Relaxed structures: Cs2SeBr6

A uniaxial stress strained Cs2SeBr6 along [111]. Positive strain is tensile. The atoms and the rest of the lattice relaxed, so that the only stress is the imposed one.

Cs2SeBr6 (Fm-3m), relaxed in PBE+D3 (CP2K):
{"group": "Fm-3m", "cell": {"a": 10.978}, "sites": [["Br", "24e", 0, 0, 0.2393], ["Cs", "8c", 0.25, 0.25, 0.25], ["Se", "4a", 0, 0, 0]]}

Cs2SeBr6 (Fm-3m), -2.4% uniaxial strain along [111], relaxed in PBEsol (VASP):
{"group": "R-3m", "cell": {"a": 7.596, "c": 18.05}, "sites": [["Br", "18h", 0.013, 0.5065, 0.7488], ["Cs", "6c", 0, 0, 0.2518], ["Se", "3a", 0, 0, 0]]}

Cs2SeBr6 (Fm-3m), -2.4% uniaxial strain along [111], relaxed in PBE+D3 (CP2K):
{"group": "R-3m", "cell": {"a": 7.808, "c": 18.556}, "sites": [["Br", "18h", 0.0158, 0.5079, 0.7481], ["Cs", "6c", 0, 0, 0.252], ["Se", "3a", 0, 0, 0]]}

Cs2SeBr6 (Fm-3m), -1.2% uniaxial strain along [111], relaxed in PBEsol (VASP):
{"group": "R-3m", "cell": {"a": 7.57, "c": 18.272}, "sites": [["Br", "18h", 0.0121, 0.5061, 0.748], ["Cs", "6c", 0, 0, 0.2509], ["Se", "3a", 0, 0, 0]]}

Cs2SeBr6 (Fm-3m), -1.2% uniaxial strain along [111], relaxed in PBE+D3 (CP2K):
{"group": "R-3m", "cell": {"a": 7.784, "c": 18.784}, "sites": [["Br", "18h", 0.015, 0.5075, 0.7473], ["Cs", "6c", 0, 0, 0.251], ["Se", "3a", 0, 0, 0]]}

Cs2SeBr6 (Fm-3m), +1.2% uniaxial strain along [111], relaxed in PBEsol (VASP):
{"group": "R-3m", "cell": {"a": 7.532, "c": 18.716}, "sites": [["Br", "18h", 0.0108, 0.5054, 0.7463], ["Cs", "6c", 0, 0, 0.2492], ["Se", "3a", 0, 0, 0]]}

Cs2SeBr6 (Fm-3m), +1.2% uniaxial strain along [111], relaxed in PBE+D3 (CP2K):
{"group": "R-3m", "cell": {"a": 7.743, "c": 19.241}, "sites": [["Br", "18h", 0.0136, 0.5068, 0.7456], ["Cs", "6c", 0, 0, 0.249], ["Se", "3a", 0, 0, 0]]}

Cs2SeBr6 (Fm-3m), +2.4% uniaxial strain along [111], relaxed in PBEsol (VASP):
{"group": "R-3m", "cell": {"a": 7.517, "c": 18.937}, "sites": [["Br", "18h", 0.0103, 0.5052, 0.7455], ["Cs", "6c", 0, 0, 0.2485], ["Se", "3a", 0, 0, 0]]}

Cs2SeBr6 (Fm-3m), +2.4% uniaxial strain along [111], relaxed in PBE (GPAW):
{"group": "R-3m", "cell": {"a": 7.824, "c": 19.739}, "sites": [["Br", "18h", 0.0186, 0.5093, 0.7433], ["Cs", "6c", 0, 0, 0.2489], ["Se", "3a", 0, 0, 0]]}

Cs2SeBr6 (Fm-3m), +2.4% uniaxial strain along [111], relaxed in PBE+D3 (CP2K):
{"group": "R-3m", "cell": {"a": 7.726, "c": 19.469}, "sites": [["Br", "18h", 0.013, 0.5065, 0.7448], ["Cs", "6c", 0, 0, 0.2482], ["Se", "3a", 0, 0, 0]]}

Cs2SeBr6 (Fm-3m), +2.4% uniaxial strain along [111], other dimensions held, relaxed in PBEsol (VASP):
{"group": "R-3m", "cell": {"a": 7.55, "c": 18.937}, "sites": [["Br", "18h", 0.0115, 0.5058, 0.7455], ["Cs", "6c", 0, 0, 0.2488], ["Se", "3a", 0, 0, 0]]}

Cs2SeBr6 (Fm-3m), +2.4% uniaxial strain along [111], other dimensions held, relaxed in PBE+D3 (CP2K):
{"group": "R-3m", "cell": {"a": 7.762, "c": 19.469}, "sites": [["Br", "18h", 0.0143, 0.5071, 0.7448], ["Cs", "6c", 0, 0, 0.2485], ["Se", "3a", 0, 0, 0]]}
